Tetragonal MnAlPb from first principles

MnAlPb was built from MnAlGe (P4/nmm) by replacing Ge by Pb.

Method
The geometry is from PBEsol (GPAW, 550 eV cutoff) under symmetry constraints. Single-point runs followed with SCAN (VASP). Values from the machine-learned potential SevenNet-l3i5 and PBE (VASP) follow a separate relaxation.

Computing times, on virtual CPUs of a shared server
Method | k-points | One run
PBEsol (GPAW) | 10×10×6 | 2.4 min on 8 CPUs
PBE (VASP) | 10×10×6 | not given
SCAN (VASP) | 10×10×6 | not given
SevenNet-l3i5 | n/a | under 1 s on 1 CPU
One run is the wall time to compute the 6-atom cell from scratch, at fixed geometry with those k-points, plus any analysis of its bands, orbitals and charges, which differs between methods.

The density of states is a broadened average over interpolated bands, and can be 20% or more from the value at the Fermi level itself. The formation energy's elemental references include antiferromagnetic fcc Mn. Bulk MnAlPb was computed with parallel spins. At its relaxed geometry under PBEsol, one antiparallel start ends about 160 meV per magnetic atom higher, and no other order was tried.

Structure
Tetragonal, P4/nmm (No. 129, origin choice 1), with a = 4.131 Å, c = 6.361 Å
Al 2c (1/2, 0, 0.235)
Mn 2a (0, 0, 0)
Pb 2c (0, 1/2, 0.315)

Properties
Formation energy (eV/atom): PBEsol gives 0.133, SevenNet-l3i5 gives 0.062, PBE gives 0.137
Spin moment per atom (μB): PBEsol gives 0.73, SCAN gives 0.98, PBE gives 0.79
Volume per atom (Å³): PBEsol gives 18.09, SevenNet-l3i5 gives 18.41, PBE gives 19.30
Bulk modulus (GPa): SevenNet-l3i5 gives 38
Density of states at E_F (states/eV per atom): PBEsol gives 0.51, SCAN gives 0.52, PBE gives 0.49

It has no band gap in PBEsol, and the states at the Fermi level are mainly Mn d.

Stability
At 0 K, SevenNet-l3i5 finds no imaginary vibration in a supercell of 48 atoms. In PBEsol it is unstable against its elements.